Computed properties of WSeO6 (P4mm)

WSeO6 was modelled from WMoO6 (P4mm; itself made from WO3 by substitution) by replacing Mo by Se.

How was it computed?
We optimised the atoms and lattice with plane-wave PBE in VASP, keeping the symmetry. For comparison we relaxed it with the machine-learned potential MACE-MPA-0.

Computing times, on virtual CPUs of a shared server
Method | k-points | One run
PBE (VASP) | 8×8×10 | 1.9 min on 2 CPUs
MACE-MPA-0 | n/a | under 1 s on 1 CPU
One run is the wall time to compute the 8-atom cell from scratch, at fixed geometry with those k-points, plus any analysis of its bands, orbitals and charges, which differs between methods.

A machine-learned potential finds that this structure, once disturbed, distorts and gains at least 68 meV per atom. Spin-orbit coupling is left out of the properties listed below, though the crystal holds W.

What does the calculation predict?
Property | PBE | MACE-MPA-0
Band gap (eV) | 0.26 | n/a
Formation energy (eV/atom) | −1.061 | n/a
Volume per atom (Å³) | 14.11 | 14.66

What is known of its stability?
At 0 K, MACE-MPA-0 finds it unstable, with imaginary vibration at the zone centre (down to 135i cm⁻¹).

Where are the atoms?
The crystal is tetragonal, P4mm (No. 99), with a = 5.079 Å, c = 4.378 Å. Its sites are O 1b (1/2, 1/2, 0.527), 1a (0, 0, 0.480), 4d (0.260, 0.260, 0.003); Se 1b (1/2, 1/2, 0.895); W 1a (0, 0, 0.084).